Relaxed structures: Zr4Ir2Co

Hydrostatic pressure was applied to Zr4Ir2Co. The atoms and the lattice relaxed at each pressure.

Zr4Ir2Co (R-3m), at 4 GPa, spin-polarized, relaxed in r2SCAN (VASP):
{"group": "R-3m", "cell": {"a": 4.553, "c": 22.113}, "sites": [["Co", "3a", 0, 0, 0], ["Ir", "6c", 0, 0, 0.2514], ["Zr", "6c", 0, 0, 0.1265], ["Zr", "6c", 0, 0, 0.3773]]}

Zr4Ir2Co (R-3m), at 4 GPa, spin-polarized, relaxed in PBEsol (Quantum ESPRESSO):
{"group": "R-3m", "cell": {"a": 4.498, "c": 21.897}, "sites": [["Co", "3a", 0, 0, 0], ["Ir", "6c", 0, 0, 0.2518], ["Zr", "6c", 0, 0, 0.1264], ["Zr", "6c", 0, 0, 0.3771]]}

Zr4Ir2Co (R-3m), at 8 GPa, spin-polarized, relaxed in r2SCAN (VASP):
{"group": "R-3m", "cell": {"a": 4.521, "c": 21.935}, "sites": [["Co", "3a", 0, 0, 0], ["Ir", "6c", 0, 0, 0.2515], ["Zr", "6c", 0, 0, 0.1267], ["Zr", "6c", 0, 0, 0.3775]]}

Zr4Ir2Co (R-3m), at 8 GPa, spin-polarized, relaxed in PBEsol (Quantum ESPRESSO):
{"group": "R-3m", "cell": {"a": 4.467, "c": 21.727}, "sites": [["Co", "3a", 0, 0, 0], ["Ir", "6c", 0, 0, 0.252], ["Zr", "6c", 0, 0, 0.1267], ["Zr", "6c", 0, 0, 0.3774]]}

Zr4Ir2Co (R-3m), at 16 GPa, spin-polarized, relaxed in r2SCAN (VASP):
{"group": "R-3m", "cell": {"a": 4.464, "c": 21.623}, "sites": [["Co", "3a", 0, 0, 0], ["Ir", "6c", 0, 0, 0.2517], ["Zr", "6c", 0, 0, 0.127], ["Zr", "6c", 0, 0, 0.3779]]}

Zr4Ir2Co (R-3m), at 16 GPa, spin-polarized, relaxed in PBEsol (Quantum ESPRESSO):
{"group": "R-3m", "cell": {"a": 4.412, "c": 21.423}, "sites": [["Co", "3a", 0, 0, 0], ["Ir", "6c", 0, 0, 0.2524], ["Zr", "6c", 0, 0, 0.1272], ["Zr", "6c", 0, 0, 0.378]]}
